Relaxed structures: Ta2MnRu3

In Ta2MnRu3, a fraction x of the Ta atoms was replaced by Nb. Every composition used one cell of 12 atoms with 4 of these sites, and the atoms and the lattice relaxed.

Ta2MnRu3 (P4/mmm), spin-polarized, relaxed in r2SCAN (VASP):
{"group": "P4/mmm", "cell": {"a": 3.157, "c": 9.222}, "sites": [["Mn", "1a", 0, 0, 0], ["Ru", "1d", 0.5, 0.5, 0.5], ["Ru", "2h", 0.5, 0.5, 0.1692], ["Ta", "2g", 0, 0, 0.322]]}

Ta3NbMn2Ru6 (I4mm), spin-polarized, relaxed in r2SCAN (VASP):
{"group": "I4mm", "cell": {"a": 4.465, "c": 18.44}, "sites": [["Mn", "2a", 0, 0, 0.0001], ["Mn", "2a", 0, 0, 0.5001], ["Nb", "2a", 0, 0, 0.1608], ["Ru", "4b", 0, 0.5, 0.0844], ["Ru", "4b", 0, 0.5, 0.2502], ["Ru", "4b", 0, 0.5, 0.4155], ["Ta", "2a", 0, 0, 0.3388], ["Ta", "2a", 0, 0, 0.6612], ["Ta", "2a", 0, 0, 0.8388]]}

TaNbMnRu3 (I4/mmm), spin-polarized, relaxed in r2SCAN (VASP):
{"group": "I4/mmm", "cell": {"a": 4.466, "c": 18.432}, "sites": [["Mn", "2a", 0, 0, 0], ["Mn", "2b", 0, 0, 0.5], ["Nb", "4e", 0, 0, 0.3391], ["Ru", "4d", 0, 0.5, 0.25], ["Ru", "8g", 0, 0.5, 0.0844], ["Ta", "4e", 0, 0, 0.1613]]}

TaNb3Mn2Ru6 (I4mm), spin-polarized, relaxed in r2SCAN (VASP):
{"group": "I4mm", "cell": {"a": 4.467, "c": 18.427}, "sites": [["Mn", "2a", 0, 0, 0.0001], ["Mn", "2a", 0, 0, 0.5002], ["Nb", "2a", 0, 0, 0.1611], ["Nb", "2a", 0, 0, 0.3389], ["Nb", "2a", 0, 0, 0.661], ["Ru", "4b", 0, 0.5, 0.0843], ["Ru", "4b", 0, 0.5, 0.2503], ["Ru", "4b", 0, 0.5, 0.4156], ["Ta", "2a", 0, 0, 0.8385]]}

Nb2MnRu3 (P4/mmm), spin-polarized, relaxed in r2SCAN (VASP):
{"group": "P4/mmm", "cell": {"a": 3.159, "c": 9.21}, "sites": [["Mn", "1a", 0, 0, 0], ["Nb", "2g", 0, 0, 0.3225], ["Ru", "1d", 0.5, 0.5, 0.5], ["Ru", "2h", 0.5, 0.5, 0.1686]]}
